Relaxed structures: AuCl

In AuCl, one Au atom in 16 was replaced by Ag or Pb. All runs used one cell of 32 atoms, in which the atoms and the lattice relaxed.

Ag substituting for Au in AuCl (I41/amd), 1 in 16, relaxed in r2SCAN (VASP):
{"group": "C2/m", "cell": {"a": 13.761, "b": 13.769, "c": 10.939, "beta": 127.63}, "sites": [["Ag", "2a", 0, 0, 0], ["Au", "2b", 0, 0.5, 0], ["Au", "4f", 0.25, 0.25, 0.5], ["Au", "4h", 0, 0.2499, 0.5], ["Au", "4i", 0.2495, 0.5, 0.9966], ["Au", "8j", 0.0006, 0.1238, 0.2491], ["Au", "8j", 0.0011, 0.374, 0.7537], ["Cl", "4i", 0.0873, 0.5, 0.4217], ["Cl", "4i", 0.0917, 0, 0.4279], ["Cl", "4i", 0.2119, 0.5, 0.1753], ["Cl", "4i", 0.2196, 0, 0.187], ["Cl", "8j", 0.0899, 0.2477, 0.9292], ["Cl", "8j", 0.2111, 0.2488, 0.677]]}

Ag substituting for Au in AuCl (I41/amd), 1 in 16, relaxed in PBEsol (VASP):
{"group": "C2/m", "cell": {"a": 13.62, "b": 13.648, "c": 10.781, "beta": 128.35}, "sites": [["Ag", "2a", 0, 0, 0], ["Au", "2b", 0, 0.5, 0], ["Au", "4f", 0.25, 0.25, 0.5], ["Au", "4h", 0, 0.2499, 0.5], ["Au", "4i", 0.2492, 0, 0.0022], ["Au", "8j", 0.0005, 0.1243, 0.2506], ["Au", "8j", 0.0007, 0.3743, 0.7528], ["Cl", "4i", 0.0889, 0.5, 0.4262], ["Cl", "4i", 0.0923, 0, 0.4317], ["Cl", "4i", 0.2145, 0.5, 0.1785], ["Cl", "4i", 0.2203, 0, 0.1889], ["Cl", "8j", 0.0905, 0.2481, 0.9314], ["Cl", "8j", 0.2138, 0.2491, 0.6806]]}

Pb substituting for Au in AuCl (I41/amd), 1 in 16, spin-polarized, relaxed in r2SCAN (VASP) (doubtful: two programs disagree under PBEsol):
{"group": "C2/m", "cell": {"a": 13.9, "b": 14.027, "c": 10.827, "beta": 126.81}, "sites": [["Au", "2b", 0, 0.5, 0], ["Au", "4f", 0.25, 0.25, 0.5], ["Au", "4h", 0, 0.2488, 0.5], ["Au", "4i", 0.2338, 0.5, 0.9933], ["Au", "8j", 0.0032, 0.1251, 0.7612], ["Au", "8j", 0.0042, 0.3762, 0.25], ["Cl", "4i", 0.0824, 0, 0.4121], ["Cl", "4i", 0.0978, 0.5, 0.4243], ["Cl", "4i", 0.2083, 0.5, 0.1847], ["Cl", "4i", 0.245, 0.5, 0.7921], ["Cl", "8j", 0.0916, 0.2541, 0.9268], ["Cl", "8j", 0.2067, 0.2472, 0.6743], ["Pb", "2a", 0, 0, 0]]}

Pb substituting for Au in AuCl (I41/amd), 1 in 16, spin-polarized, relaxed in PBEsol (VASP) (doubtful: two programs disagree under PBEsol):
{"group": "C2/m", "cell": {"a": 13.698, "b": 13.88, "c": 10.576, "beta": 126.58}, "sites": [["Au", "2b", 0, 0.5, 0], ["Au", "4f", 0.25, 0.25, 0.5], ["Au", "4h", 0, 0.2474, 0.5], ["Au", "4i", 0.2322, 0.5, 0.9906], ["Au", "8j", 0.0003, 0.1254, 0.2439], ["Au", "8j", 0.002, 0.3761, 0.2474], ["Cl", "4i", 0.0878, 0, 0.4196], ["Cl", "4i", 0.0958, 0.5, 0.4243], ["Cl", "4i", 0.2092, 0.5, 0.1874], ["Cl", "4i", 0.2451, 0.5, 0.7875], ["Cl", "8j", 0.092, 0.252, 0.9288], ["Cl", "8j", 0.2075, 0.2465, 0.6781], ["Pb", "2a", 0, 0, 0]]}
